Relaxed structures: HfTaC2

Films of HfTaC2 with (11-20) faces were cut to different thicknesses. Each has the bulk's composition, and bare surfaces. Indices refer to the conventional cell of the ordered crystal (R-3m). On the cubic axes of the simpler crystal in which Hf and Ta aren't told apart, (11-20) is of the type {110}. The in-plane lattice was held at the bulk's, and all atoms relaxed.

The (11-20) surface of HfTaC2 (R-3m), 4.8 Å film, relaxed in PBEsol:
12
Lattice="5.5423 -0.0001 0 -1.836 5.2114 0 0 0 16.19" pbc="T T F"
C 1.039 1.275 6.504
C 2.668 3.936 6.504
Hf -0.918 2.606 6.581
Ta 2.771 0 6.69
Hf 0 0 8.095
C 3.684 1.33 8.095
Ta 1.853 2.606 8.095
C 0.023 3.881 8.095
Ta 2.771 0 9.5
Hf -0.918 2.606 9.609
C 1.039 1.275 9.686
C 2.668 3.936 9.686

The (11-20) surface of HfTaC2 (R-3m), 6.4 Å film, relaxed in PBEsol:
16
Lattice="5.5423 -0.0001 0 -1.836 5.2114 0 0 0 17.7849" pbc="T T F"
C 1.032 1.267 6.531
C 2.675 3.944 6.531
Hf -0.918 2.606 6.577
Ta 2.771 0 6.759
Ta 1.853 2.606 7.941
Hf 0 0 8.044
C 3.67 1.305 8.055
C 0.036 3.906 8.055
C 0.954 1.301 9.73
Hf -0.918 2.606 9.741
C 2.752 3.911 9.73
Ta 2.771 0 9.844
Ta 1.853 2.606 11.026
Hf 0 0 11.208
C 3.593 1.338 11.254
C 0.114 3.873 11.254

The (11-20) surface of HfTaC2 (R-3m), 8.0 Å film, relaxed in PBEsol:
20
Lattice="5.5423 -0.0001 0 -1.836 5.2114 0 0 0 19.3799" pbc="T T F"
C 1.039 1.275 6.534
C 2.667 3.937 6.534
Hf -0.918 2.606 6.586
Ta 2.771 0 6.733
Ta 1.853 2.606 8.025
Hf 0 0 8.062
C 3.673 1.308 8.057
C 0.033 3.904 8.057
Ta 2.771 0 9.69
C 0.972 1.316 9.69
Hf -0.918 2.606 9.69
C 2.735 3.895 9.69
Hf 0 0 11.318
C 3.673 1.308 11.323
C 0.033 3.904 11.323
Ta 1.853 2.606 11.355
Ta 2.771 0 12.647
C 1.039 1.275 12.846
Hf -0.918 2.606 12.794
C 2.667 3.937 12.846

The (11-20) surface of HfTaC2 (R-3m), 9.6 Å film, relaxed in PBEsol:
24
Lattice="5.5423 -0.0001 0 -1.836 5.2114 0 0 0 20.9749" pbc="T T F"
C 1.041 1.273 6.533
C 2.666 3.938 6.533
Hf -0.918 2.606 6.562
Ta 2.771 0 6.727
Ta 1.853 2.606 8.015
Hf 0 0 8.066
C 3.671 1.306 8.058
C 0.035 3.906 8.058
Ta 2.771 0 9.749
C 0.972 1.317 9.69
Hf -0.918 2.606 9.695
C 2.734 3.894 9.69
Ta 1.853 2.606 11.226
Hf 0 0 11.28
C 3.652 1.289 11.285
C 0.054 3.923 11.285
C 0.953 1.3 12.917
Hf -0.918 2.606 12.909
C 2.753 3.911 12.917
Ta 2.771 0 12.96
Ta 1.853 2.606 14.248
Hf 0 0 14.413
C 3.584 1.333 14.442
C 0.123 3.878 14.442
